Relaxed structures: TiAu

In TiAu, one Ti atom in 16 was replaced by Hf or Ta. All runs used one cell of 32 atoms, in which the atoms and the lattice relaxed.

Hf substituting for Ti in TiAu (Pmma), 1 in 16, spin-polarized, relaxed in r2SCAN:
{"group": "Imm2", "cell": {"a": 9.228, "b": 11.951, "c": 9.874}, "sites": [["Au", "4d", 0, 0.1246, 0.5366], ["Au", "4d", 0, 0.1275, 0.0353], ["Au", "4d", 0, 0.3746, 0.0371], ["Au", "4d", 0, 0.3748, 0.537], ["Au", "8e", 0.2489, 0.373, 0.7124], ["Au", "8e", 0.249, 0.1247, 0.7136], ["Hf", "2a", 0, 0, 0.2811], ["Ti", "2a", 0, 0, 0.7852], ["Ti", "2b", 0, 0.5, 0.2843], ["Ti", "2b", 0, 0.5, 0.7835], ["Ti", "4c", 0.2444, 0.5, 0.9691], ["Ti", "4c", 0.2494, 0.5, 0.4655], ["Ti", "4d", 0, 0.2501, 0.7845], ["Ti", "4d", 0, 0.2551, 0.2848], ["Ti", "8e", 0.2495, 0.2494, 0.4655]]}

Hf substituting for Ti in TiAu (Pmma), 1 in 16, spin-polarized, relaxed in PBEsol:
{"group": "Imm2", "cell": {"a": 9.224, "b": 11.557, "c": 9.855}, "sites": [["Au", "4d", 0, 0.1251, 0.5362], ["Au", "4d", 0, 0.1273, 0.0335], ["Au", "4d", 0, 0.3749, 0.0354], ["Au", "4d", 0, 0.3751, 0.5351], ["Au", "8e", 0.2479, 0.3731, 0.7136], ["Au", "8e", 0.249, 0.1245, 0.7148], ["Hf", "2a", 0, 0, 0.2813], ["Ti", "2a", 0, 0, 0.7832], ["Ti", "2b", 0, 0.5, 0.2828], ["Ti", "2b", 0, 0.5, 0.7817], ["Ti", "4c", 0.2447, 0.5, 0.9705], ["Ti", "4c", 0.2494, 0, 0.9681], ["Ti", "4d", 0, 0.25, 0.7828], ["Ti", "4d", 0, 0.2571, 0.2824], ["Ti", "8e", 0.2491, 0.2491, 0.4673]]}

Hf substituting for Ti in TiAu (Pmma), 1 in 16, spin-polarized, relaxed in HSE06:
{"group": "Imm2", "cell": {"a": 9.253, "b": 11.959, "c": 9.899}, "sites": [["Au", "4d", 0, 0.1247, 0.5375], ["Au", "4d", 0, 0.1268, 0.0359], ["Au", "4d", 0, 0.3743, 0.0378], ["Au", "4d", 0, 0.3749, 0.538], ["Au", "8e", 0.249, 0.3733, 0.7117], ["Au", "8e", 0.2493, 0.1247, 0.713], ["Hf", "2a", 0, 0, 0.2822], ["Ti", "2a", 0, 0, 0.7859], ["Ti", "2b", 0, 0.5, 0.2851], ["Ti", "2b", 0, 0.5, 0.7841], ["Ti", "4c", 0.2448, 0.5, 0.9677], ["Ti", "4c", 0.2488, 0.5, 0.4646], ["Ti", "4d", 0, 0.2501, 0.7856], ["Ti", "4d", 0, 0.2551, 0.2851], ["Ti", "8e", 0.2497, 0.25, 0.4649]]}
